Magnetic moments of AgNiTi2F11 (C2/m)

The starting structure is that of NaZr2VF11 (C2/m), with V replaced by Ni, Na replaced by Ag, and Zr replaced by Ti.

Method
VASP relaxed the atoms and the lattice in PBE+U, with PBE PAW potentials (F, Ti_pv, Ni_pv, Ag), a 520 eV cutoff, Gaussian smearing of 0.05 eV, U = 6.2 eV on Ni d and 5×5×4 k-points along the computed cell's own vectors. r2SCAN was run once at that geometry, with no U, from the same starting spins. The spins are collinear and spin–orbit coupling is left out, so no moment has an orbital part. An atom's moment is the part within a sphere round it, so the atoms' moments needn't add up to the cell's. In a test, such moments on V to Ni lay typically 0.2 to 0.4 μB from measured ordered moments.

Computing times, on virtual CPUs of a shared server
Method | k-points | Work | Runs | Total CPU time
PBE+U (VASP) | 5×5×4 | 1 cell of 15 atoms, relaxed | 2 | 48 min
r2SCAN (VASP) | 5×5×4 | 1 cell of 15 atoms, fixed geometry | 1 | 59 min
A total includes any relaxation, mostly from another method's geometry, and further runs for band edges, spin states, other properties or references, whose cells and meshes can differ.

The PBE+U formation energy is against the pure elements, each relaxed by the same method but with no U on Ni. It includes the fitted corrections of Wang et al. (2021) that the Materials Project uses: −0.462 eV for each F and −2.541 eV for each Ni. In a test on known compounds, such values lay typically 0.05 eV per atom from measured enthalpies, and over 0.18 in one case of ten. It doesn't show whether the crystal is stable against other compounds.

Structure
The crystal is monoclinic (C2/m). Its 15-atom cell in extended XYZ format, in Å:
15
Lattice="4.5055 -3.3434 0.0517 4.5055 3.3434 0.0517 -3.2848 0 6.689" pbc="T T T"
F 2.04 -1.907 4.625
F 3.686 -1.907 2.167
F 3.686 1.907 2.167
F 2.04 1.907 4.625
F 2.863 0 3.396
F 4.505 1.097 0.052
F 4.505 -1.097 0.052
F 5.61 0 2.378
F 0.116 0 4.414
F 3.488 0 5.955
F 2.238 0 0.838
Ti 1.888 0 5.113
Ti 3.838 0 1.68
Ni -1.642 0 3.344
Ag 0 0 0

Spin moments in μB, in the same order of atoms:
PBE+U: 0.02 0.02 0.02 0.02 0.00 0.00 0.00 0.02 0.02 0.00 0.00 0.01 0.01 1.86 0.00
r2SCAN: 0.03 0.03 0.03 0.03 0.00 0.00 0.00 0.02 0.02 0.00 0.00 0.02 0.02 1.79 0.00

Results
Net spin moment of the 15-atom cell: PBE+U gives 2.00 μB, r2SCAN gives 2.00 μB
Formation energy: PBE+U gives −3.091 eV/atom
Volume: PBE+U gives 13.51 Å³ per atom

In PBE+U the state given has parallel spins, and a gap at the computed k-points. Its spins started with sizes of 0.6 μB on Ti and 3 μB on Ni. The crystal was relaxed from a start with parallel spins. No other order was tried, so the true one is left open. The relaxation kept the symmetry of the atoms and their starting spins. Any distortions of under 0.02 Å were then averaged out.